Relaxed structures: In4GaAl3Sb8

In In4GaAl3Sb8, every Sb atom was replaced by P or As. Each began in the structure of In4GaAl3Sb8, and the atoms and the lattice relaxed within its symmetry.

In4GaAl3Sb8 (I-4m2), relaxed in r2SCAN:
{"group": "I-4m2", "cell": {"a": 8.98, "c": 12.743}, "sites": [["Al", "2c", 0, 0.5, 0.25], ["Al", "4e", 0, 0, 0.2501], ["Ga", "2d", 0, 0.5, 0.75], ["In", "8g", 0.2498, 0.2498, 0.5], ["Sb", "8i", 0, 0.2499, 0.3665], ["Sb", "8i", 0, 0.2506, 0.8666]]}

In4GaAl3P8 (I-4m2), relaxed in PBEsol:
{"group": "I-4m2", "cell": {"a": 8.005, "c": 11.347}, "sites": [["Al", "2c", 0, 0.5, 0.25], ["Al", "4e", 0, 0, 0.2502], ["Ga", "2d", 0, 0.5, 0.75], ["In", "8g", 0.2499, 0.2499, 0.5], ["P", "8i", 0, 0.25, 0.3641], ["P", "8i", 0, 0.2502, 0.8643]]}

In4GaAl3As8 (I-4m2), relaxed in r2SCAN:
{"group": "I-4m2", "cell": {"a": 8.312, "c": 11.809}, "sites": [["Al", "2c", 0, 0.5, 0.25], ["Al", "4e", 0, 0, 0.2503], ["As", "8i", 0, 0.2497, 0.8647], ["As", "8i", 0, 0.25, 0.3643], ["Ga", "2d", 0, 0.5, 0.75], ["In", "8g", 0.2497, 0.2497, 0.5]]}

In4GaAl3As8 (I-4m2), held on the lattice of In4GaAl3Sb8, relaxed in r2SCAN:
{"group": "I-4m2", "cell": {"a": 8.979, "c": 12.743}, "sites": [["Al", "2c", 0, 0.5, 0.25], ["Al", "4e", 0, 0, 0.2501], ["As", "8i", 0, 0.2486, 0.8661], ["As", "8i", 0, 0.2499, 0.3654], ["Ga", "2d", 0, 0.5, 0.75], ["In", "8g", 0.2499, 0.2499, 0.5]]}

In4GaAl3As8 (I-4m2), held on the lattice of In4GaAl3Sb8, relaxed in PBEsol:
{"group": "I-4m2", "cell": {"a": 8.943, "c": 12.671}, "sites": [["Al", "2c", 0, 0.5, 0.25], ["Al", "4e", 0, 0, 0.2501], ["As", "8i", 0, 0.249, 0.8662], ["As", "8i", 0, 0.2499, 0.3656], ["Ga", "2d", 0, 0.5, 0.75], ["In", "8g", 0.2499, 0.2499, 0.5]]}
